Computed properties of NbReSe2Te2 (P-6m2)

This crystal was modelled from MoReSe2Te2 (P-6m2; itself made from MoTe2 by substitution) by replacing Mo by Nb.

How was it computed?
rev-vdW-DF2: plane-wave DFT (VASP), gave the structure

Computing times, on virtual CPUs of a shared AMD EPYC server
Method | k-points | One run
rev-vdW-DF2 (VASP) | 12×12×3 | 2.6 min on 2 CPUs
r2SCAN (VASP) | 12×12×3 | 5.8 min on 1 CPU
One run is the wall time to compute the 6-atom cell from scratch, at fixed geometry with those k-points, plus any analysis of its bands, orbitals and charges, which differs between methods.

A machine-learned potential finds that this structure, once disturbed, distorts and gains at least 29 meV per atom.

Where are the atoms?
The crystal is hexagonal (P-6m2). Its primitive cell in POSCAR format:
NbReSe2Te2
1.0
3.5151 0 0
-1.7576 3.0442 0
0 0 13.1823
Se Nb Te Re
2 1 2 1
Direct
0 0 0.383
0 0 0.617
0 0 0
0.3333 0.6667 0.8554
0.3333 0.6667 0.1446
0.3333 0.6667 0.5

Nb has 6 Te at 2.78 Å; Re has 6 Se at 2.55 Å.

What does the calculation predict?
Property | rev-vdW-DF2
Formation energy (eV/atom) | −0.237
Volume per atom (Å³) | 23.51

It has no band gap in rev-vdW-DF2.